Relaxed structures from a DFT study of B on Zr's site in ZrO2 (Pca21)

They can include metastable forms and reference structures, such as a clean host or a free molecule. Learned potentials proposed many of the starting structures, and made any amorphous part.

A periodic cell (BO64Zr31, net moment 1 μB), relaxed in DD-RSH-CAM:
96
Lattice="10.5722 0 0 5.2861 -10.1442 0 5.2861 0 -10.1948" pbc="T T T"
Zr 16.003 -8.972 -10.182
Zr 10.727 -3.888 -10.179
B 11.149 -7.74 -10.126
Zr 18.669 -6.314 -10.123
Zr 13.462 -6.182 -10.13
O 19.857 -10.095 -8.854
O 14.662 -10.001 -8.919
O 17.348 -5.27 -8.906
O 12.071 -5.185 -8.892
O 9.423 -4.941 -8.884
O 14.697 -4.92 -8.894
O 12.012 -0.147 -8.927
O 11.252 -7.801 -8.765
O 6.793 -0.289 -8.778
O 16.57 -7.92 -8.4
O 13.945 -7.315 -8.416
O 6.013 -2.918 -8.387
O 11.337 -2.82 -8.446
O 8.692 -2.279 -8.411
O 13.962 -2.156 -8.376
O 8.641 -7.301 -8.343
Zr 13.051 -9.012 -7.669
Zr 10.393 -1.21 -7.652
Zr 18.284 -8.941 -7.602
Zr 15.686 -6.284 -7.593
Zr 10.394 -6.242 -7.576
Zr 7.776 -3.89 -7.63
Zr 13.047 -3.835 -7.599
Zr 5.227 -1.24 -7.62
O 9.1 -9.982 -6.354
O 14.362 -9.993 -6.385
O 11.722 -0.152 -6.383
O 6.437 -5.235 -6.343
O 11.71 -5.175 -6.349
O 9.081 -4.948 -6.35
O 14.353 -4.936 -6.347
O 6.45 -0.127 -6.317
O 12.396 -7.852 -6.008
O 9.816 -7.315 -5.864
O 7.178 -2.834 -5.887
O 12.468 -2.826 -5.857
O 4.561 -2.239 -5.858
O 9.836 -2.233 -5.878
O 7.16 -7.919 -5.849
O 15.092 -7.31 -5.836
Zr 10.705 -8.966 -5.065
Zr 15.999 -8.977 -5.073
Zr 8.082 -6.3 -5.054
Zr 13.351 -6.289 -5.072
Zr 5.433 -3.884 -5.078
Zr 8.094 -1.213 -5.068
Zr 13.385 -1.188 -5.091
Zr 10.722 -3.846 -5.025
O 12.04 -0.128 -3.874
O 9.374 -10.007 -3.795
O 14.682 -10.01 -3.831
O 6.739 -5.251 -3.799
O 12.047 -5.23 -3.808
O 9.391 -4.958 -3.808
O 14.688 -4.935 -3.805
O 6.744 -0.172 -3.805
O 8.679 -2.292 -3.369
O 6.017 -7.936 -3.289
O 11.322 -7.915 -3.348
O 8.65 -7.337 -3.285
O 13.967 -7.32 -3.28
O 6.024 -2.861 -3.321
O 11.308 -2.863 -3.267
O 3.372 -2.251 -3.323
Zr 5.158 -6.263 -2.554
Zr 7.706 -9.034 -2.511
Zr 13.066 -9 -2.527
Zr 10.409 -6.295 -2.537
Zr 7.774 -3.89 -2.545
Zr 13.062 -3.902 -2.507
Zr 5.107 -1.218 -2.529
Zr 10.42 -1.17 -2.44
O 1.358 -0.348 -1.363
O 8.966 -0.034 -1.368
O 11.756 -5.281 -1.267
O 6.483 -5.233 -1.255
O 9.139 -4.9 -1.26
O 6.407 -0.16 -1.264
O 9.127 -9.939 -1.238
O 3.834 -5.007 -1.25
O 9.816 -7.297 -0.758
O 7.178 -2.865 -0.796
O 4.528 -2.253 -0.79
O 7.05 -7.861 -0.654
O 12.53 -7.948 -0.746
O 1.942 -2.94 -0.707
O 9.843 -2.272 -0.737
O 4.758 -7.297 -0.598
Zr 10.772 -3.907 -0.001
Zr 2.747 -1.167 -0.003
Zr 8.045 -1.223 -0.033
